Relaxed structures: SrAlSnH

In SrAlSnH, one Sn atom in 9 was replaced by Si or P. All runs used one cell of 36 atoms, in which the atoms and the lattice relaxed.

SrAlSnH (P3m1), relaxed in PBEsol (Quantum ESPRESSO):
{"group": "P3m1", "cell": {"a": 4.472, "c": 4.945}, "sites": [["Al", "1a", 0, 0, 0.555], ["H", "1a", 0, 0, 0.907], ["Sn", "1b", "1/3", "2/3", 0.4285], ["Sr", "1c", "2/3", "1/3", 0.9803]]}

Si substituting for Sn in SrAlSnH (P3m1), 1 in 9, relaxed in r2SCAN (VASP):
{"group": "R3m", "cell": {"a": 13.389, "c": 15.312}, "sites": [["Al", "9b", 0.1048, 0.2095, 0.7385], ["Al", "9b", 0.1107, 0.5554, 0.7429], ["Al", "9b", 0.1109, 0.2219, 0.408], ["H", "9b", 0.1069, 0.2138, 0.851], ["H", "9b", 0.1098, 0.5549, 0.8548], ["H", "9b", 0.1106, 0.2212, 0.5206], ["Si", "3a", 0, 0, 0.7], ["Sn", "3a", 0, 0, 0.034], ["Sn", "3a", 0, 0, 0.365], ["Sn", "18c", 0.0004, 0.3315, 0.7007], ["Sr", "9b", 0.2183, 0.1092, 0.5528], ["Sr", "9b", 0.2205, 0.4411, 0.883], ["Sr", "9b", 0.222, 0.4439, 0.5514]]}

Si substituting for Sn in SrAlSnH (P3m1), 1 in 9, relaxed in PBEsol (Quantum ESPRESSO):
{"group": "R3m", "cell": {"a": 13.326, "c": 14.793}, "sites": [["Al", "9b", 0.105, 0.21, 0.7368], ["Al", "9b", 0.1108, 0.5554, 0.7422], ["Al", "9b", 0.111, 0.222, 0.4066], ["H", "9b", 0.1075, 0.2149, 0.8547], ["H", "9b", 0.1098, 0.5549, 0.8596], ["H", "9b", 0.1107, 0.2214, 0.5248], ["Si", "3a", 0, 0, 0.6989], ["Sn", "3a", 0, 0, 0.0327], ["Sn", "3a", 0, 0, 0.3634], ["Sn", "18c", 0.0006, 0.3319, 0.6994], ["Sr", "9b", 0.218, 0.109, 0.5513], ["Sr", "9b", 0.2204, 0.4407, 0.8816], ["Sr", "9b", 0.2222, 0.4444, 0.5495]]}

P substituting for Sn in SrAlSnH (P3m1), 1 in 9, relaxed in r2SCAN (VASP):
{"group": "R3m", "cell": {"a": 13.392, "c": 15.267}, "sites": [["Al", "9b", 0.1022, 0.2044, 0.7351], ["Al", "9b", 0.1106, 0.2211, 0.4079], ["Al", "9b", 0.1111, 0.5555, 0.7422], ["H", "9b", 0.0971, 0.1942, 0.8459], ["H", "9b", 0.1091, 0.5546, 0.8544], ["H", "9b", 0.1093, 0.2186, 0.521], ["P", "3a", 0, 0, 0.6919], ["Sn", "3a", 0, 0, 0.0346], ["Sn", "3a", 0, 0, 0.3644], ["Sn", "18c", 0.0032, 0.3365, 0.3694], ["Sr", "9b", 0.2195, 0.4389, 0.5562], ["Sr", "9b", 0.2206, 0.1103, 0.5532], ["Sr", "9b", 0.2213, 0.4425, 0.8857]]}

P substituting for Sn in SrAlSnH (P3m1), 1 in 9, relaxed in PBEsol (Quantum ESPRESSO):
{"group": "R3m", "cell": {"a": 13.331, "c": 14.768}, "sites": [["Al", "9b", 0.1031, 0.2061, 0.7337], ["Al", "9b", 0.1105, 0.221, 0.4065], ["Al", "9b", 0.111, 0.2221, 0.075], ["H", "9b", 0.0998, 0.1996, 0.8501], ["H", "9b", 0.1093, 0.5547, 0.8591], ["H", "9b", 0.1095, 0.219, 0.5251], ["P", "3a", 0, 0, 0.6935], ["Sn", "3a", 0, 0, 0.0325], ["Sn", "3a", 0, 0, 0.3621], ["Sn", "18c", 0.0001, 0.3308, 0.7012], ["Sr", "9b", 0.2199, 0.1099, 0.5523], ["Sr", "9b", 0.2199, 0.4398, 0.5535], ["Sr", "9b", 0.2206, 0.4411, 0.8839]]}
